Orthorhombic Au4In7Bi from first principles

The starting structure is that of AuIn2 (Fm-3m), with 1/8 of the In replaced by Bi in one ordered arrangement.

GPAW relaxed the cell in PBE, with GPAW's PBE PAW data sets, plane waves to 550 eV, Gaussian smearing of 0.1 eV. A copy was also relaxed with the machine-learned potential PET-OMat-S and r2SCAN (VASP).

Computing times, on virtual CPUs of a shared server
Method | k-points | One run
PBE (GPAW) | 7×4×4 | 2.4 min on 6 CPUs
r2SCAN (VASP) | 7×4×4 | not given
PET-OMat-S | n/a | under 1 s on 1 CPU
One run is the wall time to compute the 12-atom cell from scratch, at fixed geometry with those k-points, plus any analysis of its bands, orbitals and charges, which differs between methods.

The density of states is a broadened average over interpolated bands, and can be 20% or more from the value at the Fermi level itself.

{"space_group": "Amm2 (No. 38)", "abc_angstrom": [4.746, 9.582, 13.414], "angles": [90, 90, 90], "sites": [["In", "4e", 0.5, 0.2442, 0.1252], ["In", "4e", 0.5, 0.2511, 0.3754], ["In", "2a", 0, 0, 0.8776], ["In", "2a", 0, 0, 0.3722], ["In", "2a", 0, 0, 0.1247], ["Au", "4d", 0, 0.2449, 0.2528], ["Au", "2b", 0.5, 0, 0.4934], ["Au", "2b", 0.5, 0, 0.9995], ["Bi", "2a", 0, 0, 0.6258]]}

Formation energy (eV/atom): PBE gives −0.224, PET-OMat-S gives −0.216
Volume per atom (Å³): PBE gives 25.42, PET-OMat-S gives 25.66, r2SCAN gives 24.50
Bulk modulus (GPa): PET-OMat-S gives 47
Density of states within 0.4 eV of E_F (states/eV per atom): PBE gives 0.35, r2SCAN gives 0.32
Highest phonon at Γ (cm⁻¹): PET-OMat-S gives 133

It has no band gap in PBE.

At 0 K, local-orbital RPBE in the program SIESTA finds no imaginary vibration at the zone centre.